Computed properties of Hf2Ta4NbC7 (I4mm)

The starting structure is that of TaC (Fm-3m), with 2/7 of the Ta replaced by Hf and 1/7 of the Ta replaced by Nb in one ordered arrangement.

Our DFT code relaxed the cell in r2SCAN, with our DFT code's soft PAW datasets, plane waves to 500 eV, Gaussian smearing of 0.1 eV. A copy was also relaxed with PBEsol (our DFT code) and the machine-learned potential PET-MAD-S 1.6.

Computing times, on virtual CPUs of a shared AMD EPYC server
Method | k-points | One run
r2SCAN (our DFT code) | 9×9×9 | 2.5 min on 1 CPU
r2SCAN (VASP) | 9×9×9 | not given
PBEsol (our DFT code) | 9×9×9 | 1.8 min on 1 CPU
TPSS (VASP) | 9×9×9 | not given
HSE06 (our DFT code) | 9×9×9 | 63 s on 16 CPUs
PET-MAD-S 1.6 | n/a | under 1 s on 1 CPU
One run is the wall time to compute the 14-atom cell from scratch, at fixed geometry with those k-points, plus any analysis of its bands, orbitals and charges, which differs between methods.

The formation energy's elemental references include diamond-cubic C. The density of states is a broadened average over interpolated bands, and can be 20% or more from the value at the Fermi level itself. The k-mesh alone can make changes of about 3% in the density of states, so its trend here is hardly resolved.

The crystal is tetragonal (I4mm). Its primitive cell in fractional coordinates:
a, b, c = 3.191, 3.191, 15.935 Å; α, β, γ = 95.75°, 84.25°, 90°
C 0.9273 0.0727 0.1455
C 0.3579 0.6421 0.2843
C 0.7871 0.2129 0.4258
C 0.2135 0.7865 0.5731
C 0.6418 0.3582 0.7164
C 0.0726 0.9274 0.8548
C 0.4995 0.5005 0.0011
Nb 0.2864 0.7136 0.4273
Hf 0 0 0.9999
Hf 0.715 0.285 0.5701
Ta 0.4289 0.5711 0.1423
Ta 0.8565 0.1435 0.287
Ta 0.1429 0.8571 0.7141
Ta 0.5708 0.4292 0.8584

Formation energy (eV/atom): r2SCAN gives −0.857, PBEsol gives −0.778, PET-MAD-S 1.6 gives −0.847
Bulk modulus (GPa): PBEsol gives 313, PET-MAD-S 1.6 gives 246
Density of states within 0.4 eV of E_F (states/eV per atom): r2SCAN gives 0.28, PBEsol gives 0.29
Shear modulus (GPa): PBEsol gives 225, PET-MAD-S 1.6 gives 154

At 0 K, PBEsol finds no imaginary vibration at the zone centre.